Crystal record: BaSrHf2O6 (Pmm2)

The starting structure is that of BaTiO3 (P4mm), with half of the Ba replaced by Sr and Ti replaced by Hf in one ordered arrangement.

How was it computed?
We optimised the atoms and lattice with plane-wave PBE, keeping the symmetry. We then ran the hybrid HSE06 on the result. For comparison we relaxed it with the machine-learned potential MACE-MPA-0.

Computing times, on virtual CPUs of a shared Intel Xeon (Granite Rapids) server
Method | k-points | One run
PBE | 7×3×7 | 82 s on 1 CPU
r2SCAN | 7×3×7 | 1.9 min on 1 CPU
HSE06 | 4×2×4 | 3.1 min on 6 CPUs
MACE-MPA-0 | n/a | 2 s on 1 CPU
One run is the wall time to compute the 10-atom cell from scratch, at fixed geometry with those k-points, plus any analysis of its bands, orbitals and charges, which differs between methods.

A machine-learned potential finds that this structure, once disturbed, distorts and gains at least 6 meV per atom.

What does the calculation predict?
Method | Band gap (eV) | Formation energy (eV/atom) | Volume per atom (Å³) | Bulk modulus (GPa)
PBE | 3.69 | −3.309 | 14.59 | n/a
HSE06 | 5.21 | n/a | n/a | n/a
MACE-MPA-0 | n/a | −3.525 | 14.53 | 160

In PBE the gap is indirect; the valence edge is mainly O p; the conduction edge is mainly Hf d.

What is known of its stability?
At 0 K, PBE finds no imaginary vibration at the zone centre, though MACE-MPA-0 finds it unstable, with imaginary vibration in a supercell of 40 atoms (down to 114i cm⁻¹).

Where are the atoms?
data_BaSrHf2O6
_symmetry_space_group_name_H-M 'Pmm2'
_symmetry_Int_Tables_number 25
_cell_length_a 4.178
_cell_length_b 8.356
_cell_length_c 4.178
_cell_angle_alpha 90
_cell_angle_beta 90
_cell_angle_gamma 90
loop_
_atom_site_label
_atom_site_fract_x
_atom_site_fract_y
_atom_site_fract_z
O1 0.5 0.2561 0.9301
O2 0 0 0.929
O3 0 0.2561 0.4286
O4 0 0.5 0.9324
Sr1 0.5 0.5 0.4199
Ba1 0.5 0 0.4269
Hf1 0 0.2532 0.9272